Trigonal Ru2CB from first principles

Ru2CB was modelled from Mo2CN (R-3m; itself made from TiN by substitution) by replacing N by B, then replacing Mo by Ru.

How was it computed?
r2SCAN: meta-GGA DFT (VASP), gave the structure
LDA: plane-wave DFT (VASP), relaxed for itself

Computing times, on virtual CPUs of a shared server
Method | k-points | One run
r2SCAN (VASP) | 15×15×15 | not given
r2SCAN (GPAW) | 15×15×15 | 6.7 min on 8 CPUs
LDA (VASP) | 15×15×15 | not given
One run is the wall time to compute the 4-atom cell from scratch, at fixed geometry with those k-points, plus any analysis of its bands, orbitals and charges, which differs between methods.

A machine-learned potential finds that this structure, once disturbed, distorts and gains at least 174 meV per atom. The density of states is a broadened average over interpolated bands, and can be 20% or more from the value at the Fermi level itself. The formation energy's elemental references include diamond-cubic C. The Fermi velocity is from interpolated bands, which at times puts it 10 to 20% too low.

What does the calculation predict?
Method | Formation energy (eV/atom) | Volume per atom (Å³) | Density of states at E_F (states/eV per atom) | Mean Fermi velocity (10⁵ m/s)
r2SCAN | 0.474 | 10.08 | 0.43 | 4.8
LDA | 0.474 | 9.73 | 0.40 | 5.0

It has no band gap in r2SCAN, and the states at the Fermi level are mainly Ru d. The machine-learned potential SevenNet-l3i5 has no result, as it relaxes the crystal to another structure.

What is known of its stability?
In r2SCAN it is unstable against its elements.

Where are the atoms?
data_Ru2CB
_symmetry_space_group_name_H-M 'R-3m'
_symmetry_Int_Tables_number 166
_cell_length_a 3.248
_cell_length_b 3.248
_cell_length_c 13.234
_cell_angle_alpha 90
_cell_angle_beta 90
_cell_angle_gamma 120
loop_
_atom_site_label
_atom_site_fract_x
_atom_site_fract_y
_atom_site_fract_z
C1 0 0 0
B1 0 0 0.5
Ru1 0 0 0.2539